Relaxed structures from a DFT study of P on O's site in Al2O3 (R-3c); P relaxed off the site, like an interstitial beside a vacancy

They can include metastable forms, forms that only their symmetry keeps from distorting, and reference structures, such as a clean host or a free molecule. Many lattices were held, and may come from another functional.

A supercell with the defect (32 Al, 47 O and 1 P atoms, charge +5), relaxed in r2SCAN:
80
Lattice="-4.7539 -8.2341 0 -9.5079 0 0 -4.7539 -2.7447 -8.6536" pbc="T T T"
Al -9.513 -5.486 -8.643
Al -14.25 -8.225 -8.409
Al -9.482 -8.176 -8.38
Al -11.861 -4.17 -8.376
Al -7.201 -4.103 -8.388
Al -4.764 -2.737 -8.346
O -13.355 -9.615 -7.583
O -8.586 -9.608 -7.599
O -15.918 -8.297 -7.617
O -11.137 -8.345 -7.603
O -13.521 -6.734 -7.584
O -6.218 -5.455 -7.611
O -13.526 -4.194 -7.585
O -11.193 -2.639 -7.57
O -6.414 -2.627 -7.628
O -8.777 -6.74 -7.522
O -10.964 -5.495 -7.52
O -8.795 -4.223 -7.522
Al -11.876 -6.886 -6.725
Al -7.119 -6.805 -6.729
Al -9.532 -2.743 -6.72
Al -16.578 -9.478 -6.389
Al -11.927 -9.632 -6.32
Al -14.234 -5.516 -6.318
Al -9.515 -5.493 -6.114
O -15.036 -9.729 -5.445
O -10.243 -9.742 -5.393
O -7.879 -8.171 -5.415
O -12.595 -8.134 -5.442
O -10.436 -6.889 -5.369
O -15.19 -6.835 -5.448
O -12.632 -5.556 -5.403
O -7.842 -5.591 -5.375
O -10.283 -3.997 -5.373
O -5.492 -3.986 -5.427
O -8.047 -2.746 -5.409
P -4.579 -2.748 -5.404
Al -14.269 -8.231 -4.703
Al -9.48 -8.209 -4.5
Al -7.174 -4.093 -4.498
Al -11.825 -4.245 -4.43
Al -11.873 -6.918 -4.089
Al -7.122 -6.837 -4.093
Al -9.532 -2.747 -4.098
O -6.21 -8.228 -3.298
O -13.531 -6.982 -3.295
O -8.795 -1.264 -3.296
O -10.971 -8.269 -3.207
O -8.767 -6.988 -3.234
O -11.165 -5.425 -3.201
O -6.384 -5.376 -3.216
O -8.601 -4.108 -3.234
O -3.833 -4.115 -3.22
O -6.412 -2.86 -3.189
O -11.191 -2.849 -3.247
O -4.019 -1.294 -3.231
Al -4.763 -2.751 -2.47
Al -9.496 -5.499 -2.409
Al -4.728 -5.547 -2.437
Al -7.202 -1.385 -2.43
Al -2.352 -1.318 -2.442
Al -14.267 -8.237 -2.174
Al -9.499 -8.183 -1.901
Al -11.847 -4.156 -1.871
Al -7.189 -4.128 -1.901
O -7.853 -8.371 -1.094
O -10.228 -6.751 -1.075
O -12.837 -5.49 -1.082
O -8.058 -5.49 -1.082
O -10.227 -4.23 -1.089
O -5.436 -4.122 -1.147
O -3.222 -2.652 -1.147
O -7.853 -2.609 -1.07
O -5.602 -1.463 -1.14
O -12.727 -8.329 -1.017
O -5.436 -6.86 -1.017
O -10.356 -1.282 -1.023
Al -7.189 -6.851 -0.263
Al -11.848 -6.823 -0.293
Al -9.5 -2.796 -0.264

A supercell with the defect (64 Al, 95 O and 1 P atoms, charge +5), relaxed in r2SCAN:
160
Lattice="9.5079 -5.4894 -4.3268 0 10.9788 -4.3268 9.5079 5.4894 4.3268" pbc="T T T"
Al 9.501 5.495 -8.288
Al 11.981 6.996 -6.375
Al 9.527 2.693 -6.307
Al 7.073 6.853 -6.307
O 11.147 0.132 -5.415
O 8.592 1.388 -5.414
O 6.413 2.647 -5.405
O 11.137 2.691 -5.402
O 8.775 4.25 -5.423
O 13.508 4.227 -5.4
O 6.235 5.489 -5.408
P 9.687 5.489 -5.408
O 8.776 6.728 -5.393
O 4.033 6.751 -5.412
O 13.508 6.751 -5.415
O 6.413 8.33 -5.411
O 11.137 8.287 -5.413
O 8.592 9.59 -5.401
O 13.327 9.59 -5.418
Al 9.495 0.014 -4.573
Al 4.766 8.23 -4.575
Al 14.257 8.23 -4.565
Al 7.073 4.124 -4.509
Al 9.527 8.284 -4.508
Al 11.981 3.981 -4.44
Al 9.491 -2.666 -4.065
Al 11.879 1.324 -4.084
Al 7.12 1.371 -4.088
Al 4.735 5.501 -4.09
Al 14.277 5.487 -4.087
Al 2.444 9.581 -4.06
Al 7.13 9.613 -4.087
Al 11.907 9.611 -4.081
Al 16.578 9.566 -4.065
O 10.425 -4.094 -3.25
O 5.463 1.261 -3.252
O 7.855 2.875 -3.255
O 12.582 5.357 -3.288
O 10.278 6.939 -3.258
O 0.747 6.984 -3.257
O 12.817 8.239 -3.252
O 17.345 11.069 -3.276
O 15.171 12.335 -3.256
O 7.855 -2.876 -3.234
O 10.238 -1.245 -3.24
O 8.05 -0.001 -3.244
O 12.805 -0.001 -3.244
O 10.238 1.244 -3.249
O 14.975 1.254 -3.234
O 12.61 2.807 -3.198
O 3.105 2.87 -3.241
O 5.663 4.132 -3.233
O 10.425 4.093 -3.238
O 15.185 4.101 -3.249
O 3.105 5.384 -3.246
O 7.837 5.398 -3.213
O 5.465 6.978 -3.247
O 14.987 6.973 -3.247
O 3.309 8.229 -3.237
O 8.075 8.225 -3.248
O 17.583 8.242 -3.241
O 0.77 9.528 -3.231
O 5.48 9.495 -3.242
O 10.254 9.483 -3.232
O 14.973 9.489 -3.242
O 3.074 11.111 -3.201
O 7.864 11.103 -3.249
O 12.613 11.083 -3.243
O 10.439 12.337 -3.235
Al 9.501 5.483 -2.528
Al 7.12 -1.372 -2.401
Al 11.879 -1.325 -2.405
Al 4.741 2.745 -2.413
Al 9.491 2.665 -2.424
Al 14.284 2.727 -2.386
Al 2.399 6.856 -2.408
Al 7.07 6.901 -2.424
Al 11.952 6.886 -2.429
Al 16.638 6.855 -2.402
Al 4.769 10.98 -2.402
Al 9.509 10.988 -2.403
Al 14.243 10.966 -2.399
Al 4.765 0.004 -1.926
Al 9.495 -0.015 -1.916
Al 14.244 -0.004 -1.921
Al 11.919 4.045 -1.868
Al 2.387 4.143 -1.929
Al 7.056 4.12 -1.907
Al 16.63 4.124 -1.922
Al 4.749 8.237 -1.924
Al 14.274 8.237 -1.914
Al 9.537 8.301 -1.899
Al 7.13 12.343 -1.926
Al 11.894 12.333 -1.918
O 8.815 4.142 -1.202
O 11.026 5.551 -1.199
O 8.702 6.764 -1.203
O 3.806 -1.342 -1.07
O 6.404 -0.117 -1.08
O 11.147 -0.133 -1.074
O 15.913 -0.133 -1.102
O 4.029 1.481 -1.089
O 8.772 1.514 -1.082
O 13.537 1.479 -1.072
O 6.213 2.743 -1.077
O 10.943 2.729 -1.061
O 15.721 2.746 -1.085
O 1.435 2.759 -1.101
O 4.029 4.009 -1.09
O 13.537 4.007 -1.073
O 18.28 3.975 -1.08
O 6.405 5.621 -1.06
O 15.912 5.605 -1.082
O 13.314 6.831 -1.092
O 3.819 6.877 -1.07
O 6.434 8.112 -1.082
O 11.169 8.106 -1.073
O 8.775 9.719 -1.074
O 13.541 9.716 -1.077
O 6.197 10.978 -1.081
O 10.957 10.978 -1.081
O 8.775 12.237 -1.088
O 6.434 13.844 -1.08
O 11.169 13.851 -1.089
O 1.518 -0.063 -0.963
O 18.323 1.347 -0.96
O 8.702 15.193 -0.959
Al 2.412 1.443 -0.294
Al 16.563 1.369 -0.255
Al 9.537 13.655 -0.263
Al 11.895 1.345 -0.233
Al 7.123 1.364 -0.24
Al 4.736 5.492 -0.241
Al 14.273 5.485 -0.236
Al 7.13 9.614 -0.236
Al 11.894 9.623 -0.244
Al 9.508 5.488 -0.103
Al 4.776 2.761 0.223
Al 9.509 10.969 0.241
Al 9.535 2.689 0.259
Al 14.249 2.744 0.25
Al 7.069 6.862 0.259
Al 11.915 6.91 0.252
O 3.102 2.681 1.036
O 5.677 1.388 1.087
O 12.613 2.618 1.079
O 7.887 2.684 1.083
O 5.467 4.234 1.072
O 10.238 4.224 1.083
O 14.971 4.227 1.09
O 8.05 5.489 1.082
O 12.745 5.489 1.082
O 10.238 6.753 1.082
O 7.887 8.294 1.082
O 10.439 9.619 1.073
O 7.864 10.854 1.087
Al 7.069 4.115 1.906
Al 11.915 4.068 1.912
Al 9.535 8.288 1.905
Al 9.508 5.49 2.268

A supercell with the defect (32 Al, 47 O and 1 P atoms, charge +5), relaxed in HSE06:
80
Lattice="-4.7509 -8.2288 0 -9.5018 0 0 -4.7509 -2.7429 -8.6486" pbc="T T T"
Al -9.505 -5.483 -8.636
Al -14.238 -8.22 -8.403
Al -9.472 -8.173 -8.371
Al -11.853 -4.168 -8.366
Al -7.194 -4.1 -8.381
Al -4.758 -2.736 -8.34
O -13.344 -9.61 -7.578
O -8.578 -9.604 -7.59
O -15.906 -8.29 -7.613
O -11.128 -8.34 -7.597
O -13.51 -6.729 -7.578
O -6.211 -5.451 -7.606
O -13.515 -4.189 -7.576
O -11.184 -2.637 -7.562
O -6.407 -2.625 -7.623
O -8.77 -6.736 -7.515
O -10.955 -5.492 -7.512
O -8.786 -4.222 -7.516
Al -11.865 -6.883 -6.72
Al -7.112 -6.799 -6.725
Al -9.523 -2.742 -6.715
Al -16.561 -9.468 -6.386
Al -11.92 -9.626 -6.316
Al -14.221 -5.513 -6.312
Al -9.507 -5.491 -6.106
O -15.024 -9.723 -5.442
O -10.235 -9.741 -5.389
O -7.871 -8.169 -5.41
O -12.585 -8.13 -5.438
O -10.427 -6.886 -5.363
O -15.178 -6.831 -5.445
O -12.621 -5.552 -5.398
O -7.835 -5.589 -5.369
O -10.274 -3.995 -5.366
O -5.487 -3.981 -5.421
O -8.04 -2.745 -5.404
P -4.579 -2.747 -5.401
Al -14.257 -8.227 -4.702
Al -9.47 -8.204 -4.496
Al -7.169 -4.092 -4.492
Al -11.81 -4.248 -4.423
Al -11.863 -6.918 -4.083
Al -7.114 -6.833 -4.088
Al -9.523 -2.746 -4.093
O -6.204 -8.224 -3.296
O -13.52 -6.978 -3.292
O -8.787 -1.264 -3.293
O -10.962 -8.265 -3.203
O -8.758 -6.986 -3.23
O -11.156 -5.424 -3.195
O -6.378 -5.374 -3.211
O -8.593 -4.106 -3.23
O -3.828 -4.111 -3.219
O -6.406 -2.86 -3.184
O -11.182 -2.849 -3.245
O -4.014 -1.297 -3.23
Al -4.758 -2.751 -2.467
Al -9.487 -5.497 -2.405
Al -4.722 -5.542 -2.437
Al -7.194 -1.386 -2.427
Al -2.351 -1.319 -2.442
Al -14.256 -8.233 -2.172
Al -9.491 -8.181 -1.896
Al -11.839 -4.154 -1.865
Al -7.181 -4.125 -1.896
O -7.845 -8.368 -1.093
O -10.219 -6.748 -1.072
O -12.828 -5.487 -1.08
O -8.05 -5.487 -1.08
O -10.218 -4.227 -1.087
O -5.43 -4.12 -1.146
O -3.218 -2.652 -1.146
O -7.845 -2.607 -1.067
O -5.595 -1.463 -1.138
O -12.717 -8.324 -1.014
O -5.43 -6.858 -1.014
O -10.347 -1.282 -1.021
Al -11.839 -6.82 -0.294
Al -7.181 -6.849 -0.264
Al -9.491 -2.793 -0.263

A supercell with the defect (32 Al, 47 O and 1 P atoms, charge +5), relaxed in PBEsol:
80
Lattice="-4.7727 -8.2666 0 -9.5455 0 0 -4.7727 -2.7555 -8.6721" pbc="T T T"
Al -9.548 -5.509 -8.665
Al -14.304 -8.258 -8.422
Al -9.518 -8.21 -8.393
Al -11.906 -4.186 -8.387
Al -7.227 -4.121 -8.402
Al -4.782 -2.749 -8.347
O -13.404 -9.654 -7.598
O -8.617 -9.646 -7.602
O -11.181 -8.38 -7.619
O -15.981 -8.331 -7.632
O -13.573 -6.758 -7.598
O -6.237 -5.477 -7.628
O -13.574 -4.207 -7.583
O -11.235 -2.648 -7.585
O -6.442 -2.637 -7.636
O -8.811 -6.766 -7.535
O -11.004 -5.517 -7.533
O -8.827 -4.243 -7.536
Al -11.92 -6.914 -6.741
Al -7.145 -6.833 -6.745
Al -9.566 -2.755 -6.736
Al -16.641 -9.518 -6.394
Al -11.971 -9.672 -6.328
Al -14.289 -5.537 -6.324
Al -9.549 -5.516 -6.123
O -15.092 -9.771 -5.453
O -12.64 -8.166 -5.451
O -15.25 -6.863 -5.457
O -10.285 -9.78 -5.403
O -7.906 -8.201 -5.425
O -10.477 -6.918 -5.38
O -12.677 -5.583 -5.413
O -7.868 -5.616 -5.386
O -10.32 -4.011 -5.385
O -5.515 -4.004 -5.437
O -8.081 -2.757 -5.418
P -4.581 -2.76 -5.41
Al -14.322 -8.264 -4.714
Al -9.516 -8.243 -4.515
Al -7.199 -4.11 -4.51
Al -11.868 -4.261 -4.444
Al -11.918 -6.946 -4.093
Al -7.148 -6.866 -4.097
Al -9.565 -2.758 -4.102
O -6.231 -8.262 -3.305
O -13.583 -7.011 -3.302
O -11.233 -2.863 -3.252
O -8.828 -1.268 -3.302
O -4.029 -1.304 -3.253
O -11.009 -8.302 -3.211
O -8.799 -7.02 -3.239
O -11.209 -5.446 -3.204
O -6.409 -5.397 -3.219
O -8.631 -4.125 -3.239
O -3.846 -4.132 -3.237
O -6.439 -2.873 -3.201
Al -4.781 -2.763 -2.487
Al -2.36 -1.326 -2.451
Al -4.746 -5.568 -2.445
Al -9.531 -5.522 -2.416
Al -7.227 -1.391 -2.435
Al -14.321 -8.27 -2.172
Al -9.535 -8.217 -1.901
Al -11.892 -4.173 -1.87
Al -7.215 -4.144 -1.9
O -5.454 -4.141 -1.151
O -3.232 -2.663 -1.152
O -7.88 -8.41 -1.098
O -10.265 -6.777 -1.075
O -12.89 -5.512 -1.083
O -8.09 -5.513 -1.083
O -10.264 -4.25 -1.09
O -7.881 -2.617 -1.068
O -5.622 -1.47 -1.145
O -12.773 -8.364 -1.014
O -5.454 -6.887 -1.014
O -10.395 -1.288 -1.02
Al -11.893 -6.851 -0.295
Al -7.215 -6.881 -0.266
Al -9.536 -2.808 -0.265
